Relaxed structures: C2H3N

A uniaxial stress strained C2H3N along [010]. Positive strain is tensile. The atoms and the rest of the lattice relaxed, so that the only stress is the imposed one.

C2H3N (Cmc21), relaxed in rVV10 (our DFT code) (doubtful: two programs disagree under rVV10):
{"group": "Cmc2_1", "cell": {"a": 5.844, "b": 5.139, "c": 7.612}, "sites": [["C", "4a", 0, 0.0631, 0.1268], ["C", "4a", 0, 0.2773, 0.0029], ["H", "4a", 0, 0.1229, 0.5555], ["H", "8b", 0.1529, 0.0741, 0.2104], ["N", "4a", 0, 0.4486, 0.9028]]}

C2H3N (Cmc21), +1.5% uniaxial strain along [010], relaxed in HSE06+D3 (VASP) (doubtful: two programs disagree under rVV10):
{"group": "Cmc2_1", "cell": {"a": 5.977, "b": 5.277, "c": 7.721}, "sites": [["C", "4a", 0, 0.0723, 0.1267], ["C", "4a", 0, 0.2774, 0.0031], ["H", "4a", 0, 0.1089, 0.5587], ["H", "8b", 0.1486, 0.0852, 0.2082], ["N", "4a", 0, 0.4413, 0.9041]]}

C2H3N (Cmc21), +1.5% uniaxial strain along [010], relaxed in rVV10 (our DFT code) (doubtful: two programs disagree under rVV10):
{"group": "Cmc2_1", "cell": {"a": 5.839, "b": 5.216, "c": 7.554}, "sites": [["C", "4a", 0, 0.0648, 0.1267], ["C", "4a", 0, 0.2776, 0.0031], ["H", "4a", 0, 0.1176, 0.5538], ["H", "8b", 0.1531, 0.0747, 0.2109], ["N", "4a", 0, 0.4481, 0.9036]]}

C2H3N (Cmc21), +1.5% uniaxial strain along [010], relaxed in r2SCAN+D3(BJ) (our DFT code) (doubtful: two programs disagree under rVV10):
{"group": "Cmc2_1", "cell": {"a": 5.835, "b": 5.208, "c": 7.56}, "sites": [["C", "4a", 0, 0.0658, 0.1266], ["C", "4a", 0, 0.2767, 0.0033], ["H", "4a", 0, 0.1159, 0.5548], ["H", "8b", 0.1522, 0.0765, 0.21], ["N", "4a", 0, 0.4457, 0.9043]]}

C2H3N (Cmc21), +3% uniaxial strain along [010], relaxed in HSE06+D3 (VASP) (doubtful: two programs disagree under rVV10):
{"group": "Cmc2_1", "cell": {"a": 5.942, "b": 5.355, "c": 7.697}, "sites": [["C", "4a", 0, 0.0743, 0.1268], ["C", "4a", 0, 0.2762, 0.0028], ["H", "4a", 0, 0.1045, 0.5588], ["H", "8b", 0.1496, 0.0871, 0.2084], ["N", "4a", 0, 0.4379, 0.9035]]}

C2H3N (Cmc21), +3% uniaxial strain along [010], relaxed in rVV10 (our DFT code) (doubtful: two programs disagree under rVV10):
{"group": "Cmc2_1", "cell": {"a": 5.829, "b": 5.293, "c": 7.511}, "sites": [["C", "4a", 0, 0.0671, 0.1266], ["C", "4a", 0, 0.2779, 0.0031], ["H", "4a", 0, 0.1122, 0.5528], ["H", "8b", 0.1535, 0.0761, 0.2112], ["N", "4a", 0, 0.4469, 0.904]]}

C2H3N (Cmc21), +3% uniaxial strain along [010], relaxed in r2SCAN+D3(BJ) (our DFT code) (doubtful: two programs disagree under rVV10):
{"group": "Cmc2_1", "cell": {"a": 5.829, "b": 5.285, "c": 7.518}, "sites": [["C", "4a", 0, 0.0682, 0.1265], ["C", "4a", 0, 0.2772, 0.0034], ["H", "4a", 0, 0.1104, 0.5536], ["H", "8b", 0.1525, 0.078, 0.2103], ["N", "4a", 0, 0.4449, 0.9049]]}

C2H3N (Cmc21), +4.5% uniaxial strain along [010], relaxed in HSE06+D3 (VASP) (doubtful: two programs disagree under rVV10):
{"group": "Cmc2_1", "cell": {"a": 5.927, "b": 5.432, "c": 7.667}, "sites": [["C", "4a", 0, 0.0779, 0.127], ["C", "4a", 0, 0.2772, 0.0026], ["H", "4a", 0, 0.0982, 0.5586], ["H", "8b", 0.1501, 0.0903, 0.2088], ["N", "4a", 0, 0.4368, 0.9031]]}

C2H3N (Cmc21), +4.5% uniaxial strain along [010], relaxed in rVV10 (our DFT code) (doubtful: two programs disagree under rVV10):
{"group": "Cmc2_1", "cell": {"a": 5.814, "b": 5.37, "c": 7.481}, "sites": [["C", "4a", 0, 0.07, 0.1266], ["C", "4a", 0, 0.2782, 0.003], ["H", "4a", 0, 0.1065, 0.5523], ["H", "8b", 0.154, 0.0786, 0.2115], ["N", "4a", 0, 0.4454, 0.9039]]}

C2H3N (Cmc21), +4.5% uniaxial strain along [010], relaxed in r2SCAN+D3(BJ) (our DFT code) (doubtful: two programs disagree under rVV10):
{"group": "Cmc2_1", "cell": {"a": 5.818, "b": 5.362, "c": 7.488}, "sites": [["C", "4a", 0, 0.0707, 0.1264], ["C", "4a", 0, 0.2774, 0.0034], ["H", "4a", 0, 0.105, 0.5529], ["H", "8b", 0.1528, 0.08, 0.2105], ["N", "4a", 0, 0.4435, 0.9051]]}

C2H3N (Cmc21), +4.5% uniaxial strain along [010], other dimensions held, relaxed in HSE06+D3 (VASP) (doubtful: two programs disagree under rVV10):
{"group": "Cmc2_1", "cell": {"a": 6.003, "b": 5.432, "c": 7.742}, "sites": [["C", "4a", 0, 0.0789, 0.1268], ["C", "4a", 0, 0.2776, 0.0029], ["H", "4a", 0, 0.0976, 0.5595], ["H", "8b", 0.1481, 0.0917, 0.2079], ["N", "4a", 0, 0.4365, 0.9039]]}

C2H3N (Cmc21), +4.5% uniaxial strain along [010], other dimensions held, relaxed in rVV10 (our DFT code) (doubtful: two programs disagree under rVV10):
{"group": "Cmc2_1", "cell": {"a": 5.844, "b": 5.37, "c": 7.612}, "sites": [["C", "4a", 0, 0.0713, 0.1266], ["C", "4a", 0, 0.2774, 0.0032], ["H", "4a", 0, 0.1064, 0.5549], ["H", "8b", 0.1531, 0.0812, 0.2101], ["N", "4a", 0, 0.4426, 0.9041]]}

C2H3N (Cmc21), +4.5% uniaxial strain along [010], other dimensions held, relaxed in r2SCAN+D3(BJ) (our DFT code) (doubtful: two programs disagree under rVV10):
{"group": "Cmc2_1", "cell": {"a": 5.839, "b": 5.362, "c": 7.613}, "sites": [["C", "4a", 0, 0.0717, 0.1263], ["C", "4a", 0, 0.2765, 0.0036], ["H", "4a", 0, 0.105, 0.5552], ["H", "8b", 0.1522, 0.082, 0.2091], ["N", "4a", 0, 0.4409, 0.9055]]}
